Crystal record: LiSnO3 (P4mm)

LiSnO3 was built from KSnO3 (P4mm; itself made from KTiO3 by substitution) by replacing K by Li.

Method
Structure relaxed by PBEsol in the program VASP. Relaxed separately: the machine-learned potential SevenNet-0.

Computing times, on virtual CPUs of a shared server
Method | k-points | Work | Runs | Total CPU time
PBEsol (VASP) | 10×10×6 or 11×11×7 | 3 cells of 5 atoms, relaxed | 19 | 11 min
SevenNet-0 | n/a | 3 cells of 5 atoms, relaxed, some with phonons and elastic constants | 67 | 1.2 min
This crystal was computed as one of a series. A total includes any relaxation, mostly from another method's geometry, and further runs for band edges, spin states, other properties or references, whose cells and meshes can differ.

The cell's proportions changed by 56% as it relaxed. The density of states is a broadened average over interpolated bands, and can be 20% or more from the value at the Fermi level itself.

Structure
The crystal is tetragonal (P4mm). Its primitive cell in JSON:
{"lattice_angstrom": [[4.0481, 0.0, 0.0], [0.0, 0.0, -4.0481], [0.0, 4.0602, 0.0]], "species": ["O", "O", "O", "Li", "Sn"], "fractional": [[0.5, 0.0, 0.6746], [0.0, 0.5, 0.6746], [0.0, 0.0, 0.1242], [0.5, 0.5, 0.8079], [0.0, 0.0, 0.6162]]}

Properties
Property | PBEsol | SevenNet-0
Formation energy (eV/atom) | −1.326 | −1.317
Volume per atom (Å³) | 13.31 | 13.71
Density of states at E_F (states/eV per atom) | 0.69 | n/a

It has no band gap in PBEsol, and the states at the Fermi level are mainly O p.

Stability
At 0 K, SevenNet-0 finds almost no stiffness against one strain.